Relaxed structures: Ba3MnBi2O9

In Ba3MnBi2O9, every Ba atom was replaced by Ca, Sr or Pb. Each began in the structure of Ba3MnBi2O9, and the atoms and the lattice relaxed within its symmetry.

Ba3MnBi2O9 (P-3m1), spin-polarized, relaxed in PBEsol (our DFT code):
{"group": "P-3m1", "cell": {"a": 5.899, "c": 7.254}, "sites": [["Ba", "1a", 0, 0, 0], ["Ba", "2d", "1/3", "2/3", 0.3384], ["Bi", "2d", "1/3", "2/3", 0.8182], ["Mn", "1b", 0, 0, 0.5], ["O", "3e", 0, 0.5, 0], ["O", "6i", 0.1543, 0.3086, 0.6533]]}

Ba3MnBi2O9 (P-3m1), spin-polarized, relaxed in TM (VASP):
{"group": "P-3m1", "cell": {"a": 5.937, "c": 7.302}, "sites": [["Ba", "1a", 0, 0, 0], ["Ba", "2d", "1/3", "2/3", 0.3378], ["Bi", "2d", "1/3", "2/3", 0.8184], ["Mn", "1b", 0, 0, 0.5], ["O", "3e", 0, 0.5, 0], ["O", "6i", 0.1547, 0.3094, 0.6539]]}

Ba3MnBi2O9 (P-3m1), spin-polarized, relaxed in HSE06 (our DFT code):
{"group": "P-3m1", "cell": {"a": 5.909, "c": 7.276}, "sites": [["Ba", "1a", 0, 0, 0], ["Ba", "2d", "1/3", "2/3", 0.3399], ["Bi", "2d", "1/3", "2/3", 0.8201], ["Mn", "1b", 0, 0, 0.5], ["O", "3e", 0, 0.5, 0], ["O", "6i", 0.1567, 0.3133, 0.6546]]}

Ba3MnBi2O9 (P-3m1), spin-polarized, relaxed in HSEsol (our DFT code):
{"group": "P-3m1", "cell": {"a": 5.855, "c": 7.207}, "sites": [["Ba", "1a", 0, 0, 0], ["Ba", "2d", "1/3", "2/3", 0.3392], ["Bi", "2d", "1/3", "2/3", 0.8193], ["Mn", "1b", 0, 0, 0.5], ["O", "3e", 0, 0.5, 0], ["O", "6i", 0.1561, 0.3123, 0.6542]]}

Ca3MnBi2O9 (P-3m1), spin-polarized, unstable to distortion according to a learned potential, relaxed in PBEsol (our DFT code):
{"group": "P-3m1", "cell": {"a": 5.651, "c": 7.448}, "sites": [["Bi", "2d", "1/3", "2/3", 0.8236], ["Ca", "1a", 0, 0, 0], ["Ca", "2d", "1/3", "2/3", 0.3924], ["Mn", "1b", 0, 0, 0.5], ["O", "3e", 0, 0.5, 0], ["O", "6i", 0.1613, 0.3226, 0.6418]]}

Ca3MnBi2O9 (P-3m1), spin-polarized, unstable to distortion according to a learned potential, relaxed in HSE06 (our DFT code):
{"group": "P-3m1", "cell": {"a": 5.685, "c": 7.347}, "sites": [["Bi", "2d", "1/3", "2/3", 0.8244], ["Ca", "1a", 0, 0, 0], ["Ca", "2d", "1/3", "2/3", 0.3869], ["Mn", "1b", 0, 0, 0.5], ["O", "3e", 0, 0.5, 0], ["O", "6i", 0.1614, 0.3229, 0.6459]]}

Ca3MnBi2O9 (P-3m1), spin-polarized, unstable to distortion according to a learned potential, relaxed in HSEsol (our DFT code):
{"group": "P-3m1", "cell": {"a": 5.633, "c": 7.309}, "sites": [["Bi", "2d", "1/3", "2/3", 0.8238], ["Ca", "1a", 0, 0, 0], ["Ca", "2d", "1/3", "2/3", 0.3871], ["Mn", "1b", 0, 0, 0.5], ["O", "3e", 0, 0.5, 0], ["O", "6i", 0.1613, 0.3226, 0.6451]]}

Sr3MnBi2O9 (P-3m1), spin-polarized, unstable to distortion according to a learned potential, relaxed in PBEsol (our DFT code):
{"group": "P-3m1", "cell": {"a": 5.805, "c": 7.18}, "sites": [["Bi", "2d", "1/3", "2/3", 0.8182], ["Mn", "1b", 0, 0, 0.5], ["O", "3e", 0, 0.5, 0], ["O", "6i", 0.1554, 0.3109, 0.6522], ["Sr", "1a", 0, 0, 0], ["Sr", "2d", "1/3", "2/3", 0.3438]]}

Sr3MnBi2O9 (P-3m1), spin-polarized, unstable to distortion according to a learned potential, relaxed in HSE06 (our DFT code):
{"group": "P-3m1", "cell": {"a": 5.808, "c": 7.192}, "sites": [["Bi", "2d", "1/3", "2/3", 0.8201], ["Mn", "1b", 0, 0, 0.5], ["O", "3e", 0, 0.5, 0], ["O", "6i", 0.1574, 0.3149, 0.6533], ["Sr", "1a", 0, 0, 0], ["Sr", "2d", "1/3", "2/3", 0.3464]]}

Sr3MnBi2O9 (P-3m1), spin-polarized, unstable to distortion according to a learned potential, relaxed in HSEsol (our DFT code):
{"group": "P-3m1", "cell": {"a": 5.758, "c": 7.131}, "sites": [["Bi", "2d", "1/3", "2/3", 0.8193], ["Mn", "1b", 0, 0, 0.5], ["O", "3e", 0, 0.5, 0], ["O", "6i", 0.157, 0.314, 0.6529], ["Sr", "1a", 0, 0, 0], ["Sr", "2d", "1/3", "2/3", 0.3456]]}

Pb3MnBi2O9 (P-3m1), spin-polarized, unstable to distortion according to a learned potential, relaxed in PBEsol (our DFT code):
{"group": "P-3m1", "cell": {"a": 5.784, "c": 7.344}, "sites": [["Bi", "2d", "1/3", "2/3", 0.8243], ["Mn", "1b", 0, 0, 0.5], ["O", "3e", 0, 0.5, 0], ["O", "6i", 0.1577, 0.3155, 0.6456], ["Pb", "1a", 0, 0, 0], ["Pb", "2d", "1/3", "2/3", 0.3713]]}

Pb3MnBi2O9 (P-3m1), spin-polarized, unstable to distortion according to a learned potential, relaxed in TM (VASP):
{"group": "P-3m1", "cell": {"a": 5.822, "c": 7.346}, "sites": [["Bi", "2d", "1/3", "2/3", 0.8231], ["Mn", "1b", 0, 0, 0.5], ["O", "3e", 0, 0.5, 0], ["O", "6i", 0.1575, 0.3149, 0.6475], ["Pb", "1a", 0, 0, 0], ["Pb", "2d", "1/3", "2/3", 0.3644]]}

Pb3MnBi2O9 (P-3m1), spin-polarized, unstable to distortion according to a learned potential, relaxed in HSE06 (our DFT code):
{"group": "P-3m1", "cell": {"a": 5.797, "c": 7.344}, "sites": [["Bi", "2d", "1/3", "2/3", 0.8268], ["Mn", "1b", 0, 0, 0.5], ["O", "3e", 0, 0.5, 0], ["O", "6i", 0.16, 0.3201, 0.647], ["Pb", "1a", 0, 0, 0], ["Pb", "2d", "1/3", "2/3", 0.3764]]}

Pb3MnBi2O9 (P-3m1), spin-polarized, unstable to distortion according to a learned potential, relaxed in HSEsol (our DFT code):
{"group": "P-3m1", "cell": {"a": 5.742, "c": 7.281}, "sites": [["Bi", "2d", "1/3", "2/3", 0.8258], ["Mn", "1b", 0, 0, 0.5], ["O", "3e", 0, 0.5, 0], ["O", "6i", 0.1596, 0.3192, 0.6467], ["Pb", "1a", 0, 0, 0], ["Pb", "2d", "1/3", "2/3", 0.3743]]}

Pb3MnBi2O9 (P-3m1), held on the lattice of Ba3MnBi2O9, spin-polarized, relaxed in r2SCAN (our DFT code):
{"group": "P-3m1", "cell": {"a": 5.927, "c": 7.29}, "sites": [["Bi", "2d", "1/3", "2/3", 0.8273], ["Mn", "1b", 0, 0, 0.5], ["O", "3e", 0, 0.5, 0], ["O", "6i", 0.1584, 0.3167, 0.6479], ["Pb", "1a", 0, 0, 0], ["Pb", "2d", "1/3", "2/3", 0.3726]]}

Pb3MnBi2O9 (P-3m1), held on the lattice of Ba3MnBi2O9, spin-polarized, relaxed in PBEsol (our DFT code):
{"group": "P-3m1", "cell": {"a": 5.899, "c": 7.254}, "sites": [["Bi", "2d", "1/3", "2/3", 0.8251], ["Mn", "1b", 0, 0, 0.5], ["O", "3e", 0, 0.5, 0], ["O", "6i", 0.1568, 0.3135, 0.6474], ["Pb", "1a", 0, 0, 0], ["Pb", "2d", "1/3", "2/3", 0.3685]]}

Pb3MnBi2O9 (P-3m1), held on the lattice of Ba3MnBi2O9, spin-polarized, relaxed in HSE06 (our DFT code):
{"group": "P-3m1", "cell": {"a": 5.909, "c": 7.275}, "sites": [["Bi", "2d", "1/3", "2/3", 0.8286], ["Mn", "1b", 0, 0, 0.5], ["O", "3e", 0, 0.5, 0], ["O", "6i", 0.1599, 0.3198, 0.6482], ["Pb", "1a", 0, 0, 0], ["Pb", "2d", "1/3", "2/3", 0.377]]}

Pb3MnBi2O9 (P-3m1), held on the lattice of Ba3MnBi2O9, spin-polarized, relaxed in HSEsol (our DFT code):
{"group": "P-3m1", "cell": {"a": 5.855, "c": 7.208}, "sites": [["Bi", "2d", "1/3", "2/3", 0.8273], ["Mn", "1b", 0, 0, 0.5], ["O", "3e", 0, 0.5, 0], ["O", "6i", 0.1593, 0.3186, 0.6479], ["Pb", "1a", 0, 0, 0], ["Pb", "2d", "1/3", "2/3", 0.3742]]}
